Relaxed structures: CsAgF3

A uniaxial stress strained CsAgF3 along [110]. Positive strain is tensile. The atoms and the rest of the lattice relaxed, so that the only stress is the imposed one.

CsAgF3 (I4/mcm), relaxed in PBE (GPAW):
{"group": "I4/mcm", "cell": {"a": 6.583, "c": 8.748}, "sites": [["Ag", "4d", 0, 0.5, 0], ["Cs", "4a", 0, 0, 0.25], ["F", "4b", 0, 0.5, 0.25], ["F", "8h", 0.2243, 0.2757, 0]]}

CsAgF3 (I4/mcm), +0.75% uniaxial strain along [110], relaxed in PBE (GPAW):
{"group": "Fmmm", "cell": {"a": 8.761, "b": 9.223, "c": 9.379}, "sites": [["Ag", "4a", 0, 0, 0], ["Ag", "4b", 0, 0, 0.5], ["Cs", "8f", 0.25, 0.25, 0.25], ["F", "8g", 0.2462, 0, 0.5], ["F", "8h", 0, 0.2263, 0.5], ["F", "8i", 0, 0, 0.2229]]}

CsAgF3 (I4/mcm), +1.5% uniaxial strain along [110], relaxed in PBE (GPAW):
{"group": "Fmmm", "cell": {"a": 8.913, "b": 8.967, "c": 9.449}, "sites": [["Ag", "4a", 0, 0, 0], ["Ag", "4b", 0, 0, 0.5], ["Cs", "8f", 0.25, 0.25, 0.25], ["F", "8g", 0.2366, 0, 0.5], ["F", "8h", 0, 0.2344, 0.5], ["F", "8i", 0, 0, 0.2218]]}

CsAgF3 (I4/mcm), +2.25% uniaxial strain along [110], relaxed in PBE (GPAW):
{"group": "Fmmm", "cell": {"a": 8.922, "b": 8.934, "c": 9.519}, "sites": [["Ag", "4a", 0, 0, 0], ["Ag", "4b", 0, 0, 0.5], ["Cs", "8f", 0.25, 0.25, 0.25], ["F", "8g", 0.2355, 0, 0.5], ["F", "8h", 0, 0.235, 0.5], ["F", "8i", 0, 0, 0.2205]]}

CsAgF3 (I4/mcm), +2.25% uniaxial strain along [110], relaxed in LDA (SIESTA):
{"group": "Fmmm", "cell": {"a": 8.606, "b": 8.607, "c": 8.846}, "sites": [["Ag", "4a", 0, 0, 0], ["Ag", "4b", 0, 0, 0.5], ["Cs", "8f", 0.25, 0.25, 0.25], ["F", "8g", 0.2459, 0, 0.5], ["F", "8h", 0, 0.2465, 0.5], ["F", "8i", 0, 0, 0.2418]]}

CsAgF3 (I4/mcm), +2.25% uniaxial strain along [110], other dimensions held, relaxed in PBE (GPAW):
{"group": "Fmmm", "cell": {"a": 8.748, "b": 9.309, "c": 9.519}, "sites": [["Ag", "4a", 0, 0, 0], ["Ag", "4b", 0, 0, 0.5], ["Cs", "8f", 0.25, 0.25, 0.25], ["F", "8g", 0.2458, 0, 0.5], ["F", "8h", 0, 0.2232, 0.5], ["F", "8i", 0, 0, 0.2192]]}
